Relaxed structures from a DFT study of interstitial Cr in CeO2 (Fm-3m)

They can include metastable forms and reference structures, such as a clean host or a free molecule. Learned potentials proposed many of the starting structures, and made any amorphous part.

A periodic cell (Ce39CrO78, charge +3, atomic moments summing to 2.7 μB), relaxed in r2SCAN:
118
Lattice="-8.1565 5.4377 8.1565 -8.1565 -8.1565 5.4377 8.1565 5.4377 8.1565" pbc="T T T"
O -1.329 -1.347 1.334
Ce -2.649 -0.048 2.652
O -1.33 -1.37 4.047
O -4.076 -4.006 4.084
O -4.044 -1.217 4.056
O -1.443 1.336 4.066
O 1.308 1.369 4.065
O -4.408 1.741 4.413
Ce -2.712 -2.695 5.439
Ce -5.438 -0.063 5.441
Ce 0.026 -0.014 5.424
Ce 2.718 2.736 5.42
Cr -5.44 3.134 5.439
Ce -5.45 -5.359 5.476
Ce -2.542 2.689 5.517
O -6.468 1.74 6.473
O -6.636 4.195 6.629
O -4.137 3.876 6.741
O -6.798 -6.766 6.788
O -4.096 -4.077 6.803
O -6.811 -4.017 6.81
O -4.096 -1.414 6.789
O -1.353 -1.362 6.787
O -6.831 -1.226 6.825
O -1.251 1.362 6.807
O 1.413 1.371 6.785
O -1.355 4.102 6.84
O 1.366 4.084 6.8
O 4.093 4.083 6.786
O -3.944 1.258 6.938
Ce -8.165 -5.423 8.148
Ce 2.729 5.418 8.135
Ce -5.442 -2.7 8.182
Ce -8.216 -0.053 8.213
Ce -2.706 -0.01 8.18
Ce 0.038 2.729 8.186
Ce -5.361 2.691 8.336
O -6.801 1.337 9.441
O -9.544 -4.083 9.532
O -6.812 -4.075 9.517
O -4.084 -4.06 9.512
O -9.526 -1.355 9.528
O -6.819 -1.368 9.528
O -4.093 -1.353 9.54
O -1.362 -1.354 9.509
O -9.514 1.366 9.52
O -1.354 1.386 9.54
O 1.368 1.377 9.518
O -6.782 4.09 9.48
O -4.044 4.107 9.522
O -1.35 4.092 9.532
O 1.389 4.085 9.521
O 4.119 4.083 9.492
O -4.07 1.37 9.628
Ce -8.146 -2.708 10.886
Ce -2.727 -2.698 10.878
Ce -5.436 -0.015 10.909
Ce -10.851 0.07 10.881
Ce -0.039 0.063 10.879
Ce -8.142 2.729 10.866
Ce -2.702 2.731 10.921
Ce 2.722 2.74 10.873
Ce -0.013 5.428 10.865
Ce -5.444 5.473 10.876
O 1.224 6.698 12.108
O -6.798 -1.359 12.208
O -1.357 -1.355 12.229
O -9.52 -1.343 12.235
O 1.338 -1.244 12.249
O -9.511 1.377 12.222
O -6.796 1.368 12.201
O 1.349 1.392 12.241
O -6.784 4.086 12.212
O -4.078 4.087 12.236
O -4.138 6.805 12.226
O -1.469 6.802 12.223
O -4.074 -1.355 12.271
O -12.215 -1.301 12.258
O -4.074 1.362 12.298
O -1.363 1.369 12.26
O 1.381 4.036 12.261
O -1.355 4.08 12.27
Ce -0.178 8.126 13.515
Ce -10.848 -2.69 13.628
Ce -8.184 0.008 13.561
Ce -2.708 0.006 13.609
Ce -5.436 2.736 13.581
Ce -0.008 2.736 13.606
Ce -2.744 5.416 13.594
O -6.806 -1.354 14.858
O -1.332 -1.375 14.928
O -12.241 -1.347 14.947
O -9.539 -1.349 14.932
O -9.535 1.38 14.934
O -6.835 1.382 14.938
O -6.808 4.087 14.933
O -4.03 6.806 14.941
O -1.33 9.515 14.936
O -4.063 -1.381 15.036
O -4.091 1.354 14.999
O -1.381 1.354 14.978
O -1.398 4.05 14.996
O -4.096 4.072 14.953
O -1.278 6.762 14.955
Ce -5.514 -0.032 16.138
Ce -10.917 0.013 16.287
Ce -8.19 2.739 16.273
Ce -2.747 2.72 16.331
Ce -5.433 5.499 16.266
Ce -2.714 8.166 16.307
O -9.521 1.384 17.633
O -6.825 4.107 17.635
O -6.74 1.155 17.725
O -4.059 4.2 17.65
O -4.071 6.849 17.665
O -4.243 1.475 17.84
Ce -5.438 3.105 19.026
Ce -8.129 2.744 21.715

A periodic cell (Ce39CrO78, charge +5, atomic moments summing to 0.9 μB), relaxed in r2SCAN:
118
Lattice="-8.1565 5.4377 8.1565 -8.1565 -8.1565 5.4377 8.1565 5.4377 8.1565" pbc="T T T"
O -1.31 -1.364 1.314
Ce -2.608 -0.075 2.607
O -1.321 -1.366 4.031
O -1.469 1.342 4.039
O -4.08 -3.993 4.084
O -4.041 -1.171 4.051
O 1.297 1.384 4.052
O -4.499 1.871 4.505
Ce -2.72 -2.68 5.43
Ce -5.44 -0.118 5.445
Ce 0.038 0.003 5.407
Ce 2.718 2.745 5.42
Cr -5.438 3.093 5.44
Ce -5.449 -5.335 5.473
Ce -2.451 2.703 5.475
O -6.376 1.876 6.384
O -4.325 3.803 6.571
O -6.724 4.272 6.681
O -6.774 -6.75 6.773
O -4.101 -4.057 6.807
O -6.813 -3.99 6.808
O -4.115 -1.404 6.78
O -1.373 -1.316 6.764
O -6.841 -1.178 6.836
O -1.235 1.402 6.779
O 1.42 1.389 6.781
O -1.444 4.127 6.848
O 1.322 4.094 6.806
O 4.058 4.092 6.782
O -3.944 1.268 6.953
Ce -8.145 -5.407 8.124
Ce 2.727 5.408 8.127
Ce -5.44 -2.688 8.196
Ce -2.724 0.023 8.177
Ce 0.034 2.746 8.196
Ce -8.259 -0.088 8.257
Ce -5.392 2.694 8.43
O -6.818 1.336 9.434
O -4.033 4.129 9.441
O -9.485 -4.093 9.538
O -6.774 -4.063 9.517
O -4.039 -4.038 9.515
O -6.837 -1.368 9.543
O -4.11 -1.329 9.547
O -1.387 -1.316 9.486
O -9.533 1.357 9.537
O -1.367 1.423 9.527
O 1.355 1.377 9.511
O -6.768 4.086 9.517
O -1.333 4.137 9.549
O 1.396 4.093 9.528
O 4.129 4.084 9.483
O -9.552 -1.371 9.561
O -4.094 1.398 9.647
Ce -8.138 -2.694 10.898
Ce -2.732 -2.67 10.878
Ce -5.434 -0.016 10.932
Ce -10.859 0.084 10.894
Ce -0.042 0.084 10.87
Ce -8.15 2.732 10.88
Ce 2.716 2.745 10.865
Ce -2.689 2.752 10.92
Ce 0.003 5.442 10.887
Ce -5.442 5.503 10.877
O 1.218 6.704 12.104
O -6.787 -1.351 12.213
O -1.345 -1.345 12.206
O 1.355 -1.197 12.231
O -9.514 1.393 12.23
O -6.794 1.38 12.228
O 1.344 1.418 12.238
O -6.776 4.101 12.217
O -4.075 4.103 12.205
O -4.149 6.823 12.229
O -12.205 -1.324 12.267
O -9.499 -1.313 12.267
O -4.066 -1.348 12.281
O -4.066 1.378 12.29
O -1.362 1.385 12.251
O 1.392 4.046 12.278
O -1.354 4.098 12.284
O -1.488 6.832 12.256
Ce -8.182 0.038 13.567
Ce -2.687 0.019 13.591
Ce -0.02 2.745 13.608
Ce -5.433 2.756 13.569
Ce -2.755 5.416 13.596
Ce -0.268 8.138 13.555
Ce -10.802 -2.606 13.678
O -6.778 -1.335 14.846
O -1.306 -1.376 14.902
O -9.548 1.427 14.924
O -6.825 4.112 14.915
O -4.11 4.071 14.941
O -4.018 6.807 14.941
O -1.388 9.51 14.922
O -12.214 -1.314 14.964
O -9.509 -1.3 14.965
O -4.099 1.345 14.96
O -6.84 1.398 15.015
O -1.383 1.353 14.975
O -1.414 4.049 15.017
O -1.249 6.761 14.976
O -4.041 -1.383 15.056
Ce -5.477 -0.033 16.045
Ce -8.235 2.825 16.226
Ce -10.915 0.048 16.292
Ce -2.764 2.719 16.338
Ce -5.437 5.512 16.257
Ce -2.734 8.162 16.315
O -9.432 1.411 17.629
O -6.84 4.081 17.622
O -4.079 4.239 17.655
O -4.088 6.865 17.666
O -4.151 1.543 17.784
O -6.548 1.078 17.896
Ce -5.44 3.141 19.022
Ce -8.109 2.755 21.694

A periodic cell (Ce39CrO78, charge +4, atomic moments summing to 1.8 μB), relaxed in r2SCAN:
118
Lattice="-8.1565 5.4377 8.1565 -8.1565 -8.1565 5.4377 8.1565 5.4377 8.1565" pbc="T T T"
O -1.343 -1.356 1.343
Ce -2.72 0.012 2.69
O -1.358 -1.37 4.021
O 1.365 1.359 4.003
O -4.034 -4.033 4.116
O -4.052 -1.338 4.098
O -4.082 1.382 4.062
O -1.377 1.385 4.119
Ce 0.017 -0.016 5.165
Ce -5.418 -5.42 5.429
Ce -5.428 0.018 5.442
Ce 2.706 2.684 5.433
Ce -2.784 2.799 5.369
Ce -2.682 -2.713 5.461
O -4.118 4.132 6.749
O -6.786 -6.788 6.753
O -6.779 -4.066 6.76
O -4.062 -4.061 6.818
O -1.187 -1.37 6.786
O -6.775 -1.349 6.808
O -4.045 -1.336 6.816
O 1.386 1.191 6.771
O -6.743 1.375 6.801
O -3.98 1.42 6.783
O -1.405 3.99 6.775
O 1.346 4.045 6.799
O -6.815 4.108 6.792
O 4.06 4.06 6.814
O -1.041 1.05 7.148
Cr 0.179 -0.175 7.981
Ce -8.143 -5.408 8.109
Ce -5.426 -2.732 8.153
Ce -8.139 -0.006 8.161
Ce -2.874 0.054 8.207
Ce -5.456 2.754 8.154
Ce -0.046 2.879 8.198
Ce -8.148 5.437 8.154
Ce 2.717 5.426 8.162
O -1.04 -0.996 9.204
O 1.002 1.052 9.196
O -9.523 -4.067 9.503
O -6.802 -4.095 9.502
O -9.464 -1.36 9.519
O -6.742 -1.379 9.516
O -9.554 1.355 9.524
O -6.846 1.353 9.515
O -4.186 1.355 9.51
O -6.793 4.082 9.51
O -4.078 4.098 9.482
O 4.102 4.098 9.539
O -1.347 4.18 9.503
O -4.11 -4.11 9.554
O -3.98 -1.386 9.556
O 1.383 3.991 9.554
O -1.51 1.509 9.657
Ce -8.143 -2.731 10.847
Ce -8.152 2.678 10.844
Ce -5.412 5.438 10.831
Ce -2.79 -2.788 10.948
Ce -10.841 -0.001 10.908
Ce -5.458 -0.015 10.892
Ce -2.733 2.752 10.89
Ce 0.004 5.469 10.894
Ce -0.043 0.057 11.033
Ce 2.796 2.796 10.953
O 1.394 1.408 12.145
O -9.518 -1.399 12.228
O -6.812 -1.389 12.231
O -1.399 -1.369 12.152
O -12.25 -1.322 12.225
O -9.492 1.342 12.249
O -6.778 1.334 12.229
O -4.082 1.345 12.244
O -6.766 4.041 12.23
O -4.069 4.07 12.224
O -1.329 4.109 12.236
O -4.086 6.781 12.231
O -1.357 6.835 12.238
O 1.362 6.794 12.244
O -4.106 -1.391 12.261
O -1.346 1.367 12.331
O 1.402 4.11 12.261
Ce -10.893 -2.694 13.584
Ce -8.156 -0.049 13.569
Ce -2.73 -0.001 13.609
Ce -5.392 2.668 13.55
Ce 0.019 2.76 13.607
Ce -2.676 5.448 13.564
Ce 0.011 8.139 13.631
O -6.793 -1.397 14.95
O -1.351 -1.354 14.938
O -12.236 -1.345 14.942
O -6.769 1.341 14.929
O -4.062 1.348 14.937
O -4.067 4.054 14.92
O -1.347 4.086 14.948
O -4.076 -1.364 14.955
O -9.524 -1.335 14.954
O -9.518 1.316 14.955
O -1.34 1.371 14.978
O -4.002 6.802 14.95
O -1.31 6.798 14.961
O -1.381 9.508 14.969
O -6.9 4.184 15.061
Ce -10.902 -0.017 16.316
Ce -5.416 -0.032 16.303
Ce -8.141 2.452 16.305
Ce -2.672 2.707 16.299
Ce -5.161 5.428 16.297
Ce -2.682 8.174 16.329
O -6.777 4.074 17.503
O -6.79 1.31 17.681
O -9.546 1.428 17.702
O -4.083 1.374 17.652
O -4.003 4.084 17.676
O -4.14 6.825 17.711
Ce -5.451 2.747 19.013
O -6.809 4.108 20.355

A periodic cell (Ce20CrO40, charge +4, atomic moments summing to 1.8 μB), relaxed in r2SCAN:
61
Lattice="-2.7188 5.4377 8.1565 8.1565 5.4377 2.7188 -8.1565 5.4377 -2.7188" pbc="T T T"
O -6.845 6.797 -1.388
Ce 0.014 0.037 0.01
Ce -2.682 2.722 0
Ce -5.457 5.47 -0.043
Ce -2.831 8.161 0.07
O -1.393 9.538 1.248
O -4.073 4.104 1.309
O 1.27 4.092 1.317
O -6.816 6.794 1.328
O -1.396 6.787 1.266
O 1.32 6.798 1.331
O 1.329 9.532 1.345
O -1.382 4.096 1.355
O 3.958 4.105 1.419
O -4.119 6.788 1.364
O -4.107 9.514 1.398
Ce -0.046 8.163 2.642
Ce -0.011 2.725 2.694
Ce 2.694 5.411 2.68
Ce -2.724 5.452 2.682
Ce -5.478 8.148 2.686
Ce -2.724 10.861 2.675
O -1.366 6.799 4.013
O 1.324 6.792 4.046
O 4.091 6.778 4.026
O -6.85 9.52 4.046
O -1.372 9.515 4.003
O -1.336 4.113 4.065
O 1.341 4.085 4.053
O -4.084 6.778 4.061
O 6.791 6.801 4.074
O -9.568 9.544 4.079
O -4.079 9.504 4.069
O 1.331 9.533 4.065
O -1.339 12.202 4.061
O -4.131 12.363 4.094
Ce 2.728 8.155 5.119
Ce -0.003 5.448 5.392
Ce -2.675 8.143 5.386
Ce -5.461 10.671 5.431
Ce -0.011 10.874 5.379
Ce -2.449 13.591 5.412
O -4.285 12.372 6.502
O -1.282 9.528 6.741
O -4.038 6.77 6.803
O -1.285 6.795 6.753
O 4.031 9.327 6.81
O -6.809 9.511 6.786
O -4.035 9.506 6.797
O -1.387 12.221 6.792
O 1.305 12.203 6.762
O -6.835 12.308 6.778
O 1.615 6.935 6.947
O 1.633 9.324 7.029
Cr 2.957 8.107 7.868
Ce -2.724 10.864 8.14
Ce -0.112 8.17 8.189
Ce 2.677 11.067 8.163
Ce -0.04 13.603 8.178
O 3.774 9.309 9.196
O 1.347 12.295 9.498

A periodic cell (Ce39CrO78, charge +6), relaxed in r2SCAN:
118
Lattice="-8.1565 5.4377 8.1565 -8.1565 -8.1565 5.4377 8.1565 5.4377 8.1565" pbc="T T T"
Ce -2.782 -0.029 3.013
O -1.336 -1.379 4.004
O -4.126 1.395 4.024
O -4.039 -4.048 4.092
O -1.369 1.387 4.058
O 1.349 1.38 4.073
O -4.066 -1.336 4.197
Ce -5.367 -5.372 5.446
Ce 2.694 2.685 5.431
Ce -2.696 -2.745 5.499
Ce -5.462 0.019 5.494
Ce 0.014 0.025 5.455
Ce -2.707 2.776 5.451
O -6.726 -6.773 6.814
O -6.785 -4.052 6.805
O -4.062 -4.069 6.793
O -6.794 -1.324 6.81
O -1.352 -1.348 6.792
O 1.339 1.349 6.791
O -6.813 1.377 6.825
O -4.079 1.374 6.776
O -1.376 1.368 6.778
O 4.001 3.967 6.827
O -6.754 4.067 6.781
O -4.065 4.094 6.795
O -1.372 4.097 6.781
O 1.311 4.061 6.788
O -4.075 -1.351 6.869
O 6.636 4.39 6.894
Ce -2.711 0.011 8.145
Ce -5.385 2.684 8.149
Ce -0.041 2.711 8.136
Ce -8.105 -5.362 8.2
Ce -5.452 -2.701 8.151
Ce -8.167 0.053 8.167
Ce 2.603 5.295 8.165
O 6.347 4.563 9.171
O -6.803 -4.069 9.511
O -4.09 -4.107 9.478
O -9.493 -4.028 9.512
O -9.513 -1.26 9.532
O -6.81 -1.332 9.512
O 1.344 1.348 9.518
O -4.074 1.359 9.49
O -1.356 1.36 9.502
O -9.516 1.559 9.547
O -6.862 4.052 9.547
O -4.119 4.086 9.508
O -1.405 4.09 9.504
O 1.274 4.057 9.514
O -4.106 -1.357 9.591
O -1.347 -1.361 9.557
O -6.775 1.347 9.555
O 3.944 3.979 9.599
Ce -2.744 -2.803 10.663
Ce -5.472 0.016 10.822
Ce 0.059 0.062 10.806
Ce -2.716 2.782 10.805
Ce -8.149 -2.688 10.88
Ce -10.854 0.038 10.914
Ce 2.703 2.705 10.895
Ce -5.385 5.446 10.925
Ce 0.001 5.438 10.89
Ce -8.091 2.644 10.974
O -6.66 -1.373 12.235
O -12.2 -1.326 12.237
O -9.45 -1.346 12.247
O -6.781 1.355 12.25
O -4.097 1.365 12.205
O -1.325 1.403 12.202
O 1.378 1.383 12.234
O -4.065 4.074 12.233
O -1.342 4.08 12.229
O -4.077 6.78 12.237
O -1.352 6.781 12.241
O -9.467 1.347 12.28
O -6.779 4.082 12.264
O 1.383 4.122 12.251
O 1.328 6.847 12.28
O -3.707 -1.673 12.435
O -1.383 -1.388 12.452
Ce -15.874 -2.712 13.571
Ce -10.859 -2.698 13.581
Cr -2.355 -2.258 13.63
Ce -8.12 -0.013 13.623
Ce -2.702 0.504 13.599
Ce -5.477 2.775 13.616
Ce 0.068 2.808 13.595
Ce -2.708 5.429 13.584
Ce 0.002 8.13 13.577
O -3.664 -1.668 14.714
O -1.343 -1.284 14.78
O -4.108 6.728 14.944
O -12.189 -1.354 14.957
O -9.439 -1.358 14.957
O -6.637 -1.369 14.991
O -4.101 1.344 14.988
O -9.501 1.355 14.976
O -6.801 1.372 14.98
O -1.333 1.482 14.975
O -4.074 4.042 14.959
O -6.806 4.082 14.954
O -1.341 4.167 14.968
O -1.385 6.913 14.953
Ce -10.856 -0.042 16.29
Ce -8.15 2.732 16.309
Ce -5.452 5.418 16.309
Ce -2.863 8.042 16.289
Ce -5.511 0.072 16.39
Ce -2.698 2.815 16.375
O -9.496 1.315 17.678
O -6.79 1.375 17.68
O -4.069 1.395 17.68
O -6.788 4.091 17.667
O -4.056 4.086 17.686
O -4.094 6.744 17.67
Ce -5.367 2.748 18.995
O -6.755 4.115 20.363

A periodic cell (Ce20CrO40, charge +6), relaxed in r2SCAN:
61
Lattice="-2.7188 5.4377 8.1565 8.1565 5.4377 2.7188 -8.1565 5.4377 -2.7188" pbc="T T T"
O -6.452 6.963 -0.95
Ce -2.658 2.704 -0.071
Ce -2.606 8.136 -0.088
Ce -5.371 5.172 -0.033
Cr -5.79 8.152 0.44
O -4.46 9.262 1.039
O -4.428 6.978 1.072
O -1.269 4.086 1.326
O 1.312 6.742 1.335
O 1.311 9.496 1.334
O -3.977 4.081 1.367
O -1.469 6.777 1.389
O -6.739 6.985 1.367
O -1.479 9.501 1.402
O 1.792 3.796 1.813
Ce -0.376 2.691 2.698
Ce 2.789 5.692 2.69
Ce -2.679 5.421 2.767
Ce -0.04 8.139 2.767
Ce -2.672 10.858 2.783
Ce -5.405 8.131 3.194
O 1.388 3.867 4.114
O -1.352 4.093 4.068
O 4.169 6.737 4.09
O -3.997 6.764 4.095
O 1.388 6.776 4.063
O 6.86 6.753 4.053
O -9.474 9.508 4.061
O -6.782 9.52 4.129
O -4.003 9.512 4.078
O 1.384 9.518 4.069
O -4.014 12.219 4.084
O -1.333 12.176 4.078
O -1.32 6.777 4.158
O -1.322 9.49 4.173
Ce 2.789 8.141 5.443
Ce 0.018 5.46 5.49
Ce -2.615 8.136 5.545
Ce 0.015 10.798 5.504
Ce -5.377 10.904 5.452
Ce -2.682 13.579 5.453
O 1.429 6.774 6.744
O 1.424 9.482 6.746
O -6.646 12.223 6.711
O -4.017 6.77 6.8
O -6.768 9.458 6.781
O -4.026 9.509 6.785
O 4.135 9.498 6.802
O -3.986 12.224 6.811
O -1.327 12.206 6.78
O 1.371 12.18 6.837
O -1.285 6.76 6.938
O -1.288 9.506 6.965
Ce 0.192 8.123 8.096
Ce -2.733 10.911 8.106
Ce -0.046 13.574 8.138
Ce -2.721 16.248 8.129
Ce 2.784 10.803 8.18
O 1.536 9.516 9.424
O 4.189 9.491 9.541
O 1.382 12.269 9.507

A periodic cell (Ce20CrO40, charge +3, atomic moments summing to 2.6 μB), relaxed in r2SCAN:
61
Lattice="-2.7188 5.4377 8.1565 8.1565 5.4377 2.7188 -8.1565 5.4377 -2.7188" pbc="T T T"
O -6.615 6.661 -1.636
O -3.998 4.054 -1.264
O -4.011 6.801 -1.275
Ce -2.745 2.743 0
Ce -5.392 5.429 0.039
Ce -2.744 8.119 -0.007
O 1.558 9.64 1.078
O -6.838 6.801 1.246
O -1.379 4.075 1.337
O -1.378 6.793 1.336
O -4.112 4.065 1.408
O 1.33 4.063 1.378
O -4.109 6.798 1.401
O 1.328 6.801 1.378
O -4.092 9.502 1.358
O -1.369 9.501 1.37
Ce -0.035 2.707 2.681
Ce -2.746 5.432 2.688
Ce 2.745 5.432 2.726
Ce 7.841 5.432 2.677
Ce -5.429 8.126 2.685
Ce -0.038 8.157 2.685
Ce -2.793 10.87 2.738
O -1.365 4.043 4.002
O -1.367 6.821 4.001
O 1.313 9.503 3.963
O -9.554 9.635 4.042
O 1.367 4.051 4.088
O -4.075 6.793 4.066
O 1.365 6.816 4.081
O 4.06 6.793 4.084
O 6.782 6.801 4.087
O -4.186 9.499 4.072
O -1.421 9.513 4.062
O -4.173 12.241 4.075
O -1.414 12.227 4.059
O -7.09 9.657 4.303
Ce -0.022 5.438 5.138
Cr -8.499 10.869 5.107
Ce -2.749 8.159 5.42
Ce 2.722 8.17 5.409
Ce -0.034 10.874 5.36
Ce -2.749 13.584 5.419
Ce -5.395 10.873 5.519
O 1.375 9.51 6.718
O 1.377 12.24 6.721
O -1.386 6.697 6.76
O -4.143 6.81 6.761
O -4.034 9.507 6.792
O -1.351 9.523 6.769
O 4.082 9.505 6.789
O -4.039 12.235 6.791
O -1.356 12.233 6.766
O 1.097 6.669 7
Ce -2.748 10.873 8.146
Ce 2.72 10.87 8.093
Ce 0.012 8.339 8.157
Ce 0.014 13.397 8.165
O 1.344 9.547 9.497
O 4.01 9.492 9.481
O 1.345 12.186 9.501

A periodic cell (Ce20CrO40, charge +5, atomic moments summing to 0.9 μB), relaxed in r2SCAN:
61
Lattice="-2.7188 5.4377 8.1565 8.1565 5.4377 2.7188 -8.1565 5.4377 -2.7188" pbc="T T T"
Ce -8.145 5.437 -2.716
O -6.787 6.851 -1.314
O -4.588 3.543 -0.823
Ce -2.631 8.083 -0.027
Ce -2.411 2.778 0.08
Ce -5.489 5.575 0.087
O 1.376 4.058 1.327
O -1.249 6.805 1.297
O 1.249 9.586 1.259
O -1.244 4.099 1.35
O -6.791 6.825 1.434
O -4.049 6.868 1.358
O 1.596 6.956 1.439
O -4.045 9.502 1.407
O -1.416 9.532 1.363
O -3.97 4.191 1.502
O 3.979 6.613 1.493
Cr 2.901 7.573 2.541
Ce 2.745 4.876 2.723
Ce -2.677 5.472 2.724
Ce -0.094 8.276 2.68
Ce -2.682 10.872 2.745
Ce -0.025 2.685 2.784
Ce -5.375 8.124 2.816
O 1.628 6.975 3.8
O 3.989 6.99 3.864
O -1.347 4.109 4.043
O 1.415 9.54 4.034
O -9.488 9.553 3.959
O -4.049 12.29 3.971
O -4.036 6.815 4.116
O -1.264 6.849 4.071
O 6.783 6.804 4.135
O -4.029 9.551 4.087
O -1.349 9.562 4.073
O -1.346 12.237 4.11
O 1.348 4.053 4.17
O -6.766 9.578 4.199
Ce -5.341 10.985 5.324
Ce -0.007 5.489 5.403
Ce -2.691 8.168 5.431
Ce 0.011 10.871 5.448
Ce -2.715 13.638 5.392
Ce 2.751 8.313 5.525
O 1.375 6.851 6.668
O -6.773 11.977 6.739
O -4.032 12.256 6.722
O -4.068 6.838 6.82
O -1.335 6.785 6.781
O -1.384 9.508 6.786
O -4.158 9.578 6.794
O 1.36 9.569 6.815
O -1.359 12.24 6.806
O 4.077 9.574 6.875
O 1.387 12.269 6.852
Ce -0.062 13.658 7.858
Ce -0.005 8.076 8.088
Ce -2.689 10.877 8.106
Ce 2.764 10.858 8.187
O 1.398 9.297 9.499
O 4.101 9.532 9.534

A periodic cell (Ce20CrO40, charge +5, atomic moments summing to 0.9 μB), relaxed in r2SCAN:
61
Lattice="-2.7188 5.4377 8.1565 8.1565 5.4377 2.7188 -8.1565 5.4377 -2.7188" pbc="T T T"
O -6.777 6.803 -1.381
O -4.12 4.126 -1.294
O -4.087 6.826 -1.337
Ce -2.762 2.749 -0.042
Ce -5.44 5.43 0.01
Ce -0.062 5.475 -0.018
Ce -2.766 8.178 0.013
O 1.315 6.831 1.224
O -4.092 4.11 1.368
O -1.382 4.127 1.352
O 1.351 4.132 1.385
O 4.057 4.129 1.368
O -6.999 6.766 1.375
O -4.12 6.82 1.387
O -1.414 6.79 1.35
O -1.413 9.503 1.368
O 1.314 9.549 1.425
O -4.146 9.588 1.352
O -7.05 9.135 1.682
Ce -0.016 2.726 2.339
Cr -8.183 7.769 2.356
Ce 2.739 5.521 2.638
Ce 8.122 5.422 2.713
Ce -2.784 5.476 2.691
Ce -0.039 8.068 2.67
Ce -2.729 10.864 2.678
Ce -5.26 8.24 2.776
O -7.05 7.142 3.729
O 1.353 6.647 4.029
O 4.08 6.822 4.001
O 6.762 6.802 4.046
O -4.052 12.232 4.031
O -1.422 6.653 4.089
O -4.157 6.806 4.112
O -1.372 9.398 4.064
O 1.36 9.389 4.078
O -4.024 9.549 4.093
O -1.191 12.202 4.082
O -9.553 9.633 4.168
O -6.791 9.665 4.196
O -1.181 3.702 4.363
Ce 2.765 8.112 5.396
Ce -0.015 10.455 5.414
Ce -0.019 5.539 5.541
Ce -2.765 8.119 5.481
Ce -5.455 10.897 5.454
Ce -2.953 13.638 5.458
O -1.197 12.532 6.445
O -4.107 6.791 6.794
O -1.361 6.88 6.819
O 1.37 6.895 6.793
O -4.103 9.521 6.813
O -1.397 9.566 6.838
O 1.397 9.57 6.816
O 4.103 9.556 6.78
O -4.073 12.242 6.819
Ce 0.046 8.164 8.186
Ce 2.723 10.884 8.19
Ce -0.044 13.754 8.227
O 1.327 12.28 9.403
O 3.993 9.54 9.514

A periodic cell (Ce20CrO40, charge +5, atomic moments summing to 0.9 μB), relaxed in r2SCAN:
61
Lattice="-2.7188 5.4377 8.1565 8.1565 5.4377 2.7188 -8.1565 5.4377 -2.7188" pbc="T T T"
O -6.764 6.749 -1.413
Ce -2.695 2.692 0.03
Ce -5.417 5.422 -0.007
Ce -2.741 8.143 0.028
Ce -0.038 5.371 0.073
O -4.061 4.058 1.335
O 1.355 6.749 1.28
O -1.397 9.497 1.338
O 1.339 9.501 1.306
O -1.343 4.045 1.405
O 1.388 4.052 1.431
O 4.077 4.09 1.374
O -6.745 6.679 1.374
O -4.036 6.75 1.37
O -1.359 6.766 1.356
O -4.157 9.481 1.381
O 4.077 6.773 1.45
O -7.096 9.196 1.569
Ce 0.039 2.604 2.552
Ce -0.031 8.188 2.644
Ce -2.713 5.45 2.691
Ce 2.758 5.404 2.72
Ce -5.337 8.012 2.74
Cr -8.455 8.548 2.749
Ce -2.756 10.836 2.695
O -7.16 9.234 3.882
O -9.501 9.58 3.882
O 1.391 6.755 4.008
O -1.353 6.893 4.049
O 1.366 9.433 4.026
O 6.802 6.723 4.074
O -3.985 6.78 4.089
O 4.102 6.757 4.097
O -4.196 9.501 4.121
O -1.395 9.607 4.053
O -4.093 12.194 4.066
O -1.229 12.494 4.174
O -1.279 4.061 4.25
Ce -0.018 5.882 5.43
Ce 2.75 8.153 5.365
Ce 0.11 10.747 5.404
Ce -3.051 13.579 5.399
Ce -2.758 8.238 5.459
Ce -5.428 10.873 5.497
O -0.933 12.645 6.481
O 4.085 9.513 6.742
O 1.393 6.747 6.821
O -4.067 6.804 6.805
O -1.366 6.941 6.795
O 1.386 9.426 6.768
O -6.764 9.516 6.764
O -4.079 9.516 6.845
O -1.348 9.696 6.84
O 1.503 12.122 6.842
O -6.756 12.241 6.809
O -4.027 12.191 6.805
Ce -2.745 5.454 8.135
Ce 0.042 8.202 8.194
Ce 2.727 10.891 8.159
Ce 0.054 13.548 8.395
O 4.054 9.506 9.52

A periodic cell (Ce20CrO40, charge +6), relaxed in HSE06:
61
Lattice="-2.7188 5.4377 8.1565 8.1565 5.4377 2.7188 -8.1565 5.4377 -2.7188" pbc="T T T"
O -6.801 6.743 -1.4
O -4.031 6.819 -1.34
Ce -0.066 0.05 -0.015
Ce -5.436 5.439 -0.026
Ce -2.725 8.152 0.008
Ce -2.69 2.687 0.052
Ce -0.074 5.31 0.143
O 1.361 6.741 1.218
O -4.066 4.08 1.316
O -6.768 6.7 1.335
O -1.382 6.777 1.343
O -1.395 9.518 1.325
O 1.35 9.466 1.273
O -4.053 6.756 1.376
O -4.193 9.462 1.353
O -1.356 4.021 1.488
O 1.389 4.013 1.536
O 4.079 6.773 1.486
O -7.111 9.247 1.699
Ce -0.001 2.519 2.626
Ce -0.043 8.212 2.587
Ce 2.79 5.409 2.74
Ce -2.741 5.467 2.663
Ce -2.744 10.842 2.727
Ce -5.312 7.998 2.756
Cr -8.358 8.913 2.926
O -9.397 9.802 3.921
O -1.448 12.109 3.921
O 6.822 6.747 3.997
O -1.363 6.826 4.013
O 1.417 6.824 3.974
O -7.053 9.352 4.003
O 1.363 9.476 3.989
O -3.993 6.794 4.06
O 4.113 6.777 4.122
O -1.367 9.446 4.092
O -4.2 9.511 4.143
O -4.177 12.227 4.093
O -1.257 3.88 4.314
Ce 2.787 8.217 5.348
Ce 0.088 10.725 5.336
Ce -3.038 13.509 5.341
Ce 0 6.153 5.428
Ce -2.817 8.262 5.451
Ce -5.432 10.892 5.521
O -0.725 12.893 6.162
O 1.369 9.457 6.721
O 4.124 9.505 6.733
O -4.075 6.771 6.779
O 1.363 6.825 6.841
O -1.37 7.126 6.787
O -6.772 9.503 6.767
O -3.981 12.165 6.786
O -4.099 9.487 6.886
O -1.351 9.881 6.884
O 1.522 12.149 6.899
Ce 2.745 10.878 8.135
Ce 0.036 8.27 8.241
Ce 0.101 13.502 8.479
O 1.381 9.545 9.514
O 4.111 9.458 9.484
